Crystal record: Cd2SnGeP3As (Pm)

This crystal was modelled from Cd2Ge2P3As (C2) by replacing 50% of the Ge by Sn in an ordered pattern, then rearranging the Ge and Cd atoms into a pattern of space group Pm.

We optimised the atoms and lattice with plane-wave r2SCAN in VASP, keeping the symmetry. For comparison we relaxed it with PBEsol (VASP) and the machine-learned potential MACE-MPA-0.

Computing times, on virtual CPUs of a shared Intel Xeon server
Method | k-points | One run
r2SCAN (VASP) | 5×5×4 | not given
r2SCAN (GPAW) | 5×5×4 | 9.5 min on 8 CPUs
PBEsol (VASP) | 5×5×4 | not given
OFR2 (VASP) | 5×5×4 | not given
MACE-MPA-0 | n/a | under 1 s on 1 CPU
One run is the wall time to compute the 16-atom cell from scratch, at fixed geometry with those k-points, plus any analysis of its bands, orbitals and charges, which differs between methods.

The formation energy's elemental references include orthorhombic P. The density of states is a broadened average over interpolated bands, and can be 20% or more from the value at the Fermi level itself.

The crystal is monoclinic (Pm). Its primitive cell in extended XYZ format, in Å:
16
Lattice="-6.5063 -2.909 -0.0953 -3.7682 2.9412 -5.3074 2.7103 -5.8918 -5.1894" pbc="T T T"
P -5.242 -1.396 -2.672
P -2.525 -1.496 -7.787
P -5.029 -4.445 -9.012
P -1.172 -1.348 -3.834
P 0.22 -4.374 -6.499
P -6.36 -1.551 -6.462
Sn -3.177 0.143 -3.341
Sn -7.07 -3.072 -8.371
Ge -4.494 -5.892 -7.228
Ge -5.881 -2.874 -4.571
Cd -4.441 -0.041 -7.223
Cd -1.728 -2.831 -5.855
Cd -8.316 0.032 -5.899
Cd -3.129 -2.892 -9.734
As -3.89 1.537 -5.297
As -3.877 -4.406 -5.189

At 0 K, MACE-MPA-0 finds no imaginary vibration at the zone centre. In r2SCAN another ordering, of space group P1, lies 84 meV/atom lower.

Property | r2SCAN | PBEsol | MACE-MPA-0
Formation energy (eV/atom) | −0.078 | −0.004 | −0.051
Volume per atom (Å³) | 25.01 | 24.61 | 25.91
Bulk modulus (GPa) | n/a | n/a | 54
Density of states within 0.4 eV of E_F (states/eV per atom) | 0.16 | 0.18 | n/a

It has no band gap in r2SCAN, and the states at the Fermi level are mainly P p and As p.